Sb2GaP3 (R3)

This crystal was modelled from In2GaP3 (R3; itself made from InP by substitution) by replacing In by Sb.

Method
The geometry is from r2SCAN (our DFT code, 500 eV cutoff) under symmetry constraints. Values from the hybrid HSE06 (our DFT code) and PBEsol (our DFT code) follow a separate relaxation.

Computing times, on virtual CPUs of a shared AMD EPYC server
Method | k-points | One run
r2SCAN (our DFT code) | 6×6×6 | 2.2 min on 1 CPU
PBEsol (our DFT code) | 6×6×6 | 80 s on 1 CPU
SCAN (VASP) | 6×6×6 | not given
OFR2 (VASP) | 6×6×6 | not given
HSE06 (our DFT code) | 6×6×6 | 63 s on 12 CPUs
One run is the wall time to compute the 12-atom cell from scratch, at fixed geometry with those k-points, plus any analysis of its bands, orbitals and charges, which differs between methods.

The cell's proportions changed by 31% as it relaxed. A machine-learned potential finds that this structure, once disturbed, distorts and gains at least 79 meV per atom. The formation energy's elemental references include orthorhombic P. HSE06 tends to make a metal's bands too wide and its moments too large, so a GGA is often nearer to measurement. The density of states is a broadened average over interpolated bands, and can be 20% or more from the value at the Fermi level itself.

Structure
data_Sb2GaP3
_symmetry_space_group_name_H-M 'R3'
_symmetry_Int_Tables_number 146
_cell_length_a 7.811
_cell_length_b 7.811
_cell_length_c 17.279
_cell_angle_alpha 90
_cell_angle_beta 90
_cell_angle_gamma 120
loop_
_atom_site_label
_atom_site_fract_x
_atom_site_fract_y
_atom_site_fract_z
P1 0 0 0.6331
P2 0.3311 0.036 0.1353
P3 0 0 0.9656
P4 0 0 0.306
Ga1 0 0 0.8265
Ga2 0 0 0.1641
Sb1 0 0 0.486
Sb2 0.3394 0.0045 0.321

Properties
Formation energy (eV/atom): r2SCAN gives 0.174, HSE06 gives 0.188, PBEsol gives 0.163
Volume per atom (Å³): r2SCAN gives 25.36, HSE06 gives 25.15, PBEsol gives 24.66
Density of states within 0.4 eV of E_F (states/eV per atom): r2SCAN gives 0.33, HSE06 gives 0.28, PBEsol gives 0.37
Highest phonon at Γ (cm⁻¹): r2SCAN gives 306, HSE06 gives 310, PBEsol gives 293

It has no band gap in r2SCAN, and the states at the Fermi level are mainly Sb p and P p. It has none in HSE06 either.

Stability
At 0 K, r2SCAN finds it unstable, with imaginary vibration at the zone centre (down to 113i cm⁻¹). In r2SCAN it is unstable against its elements.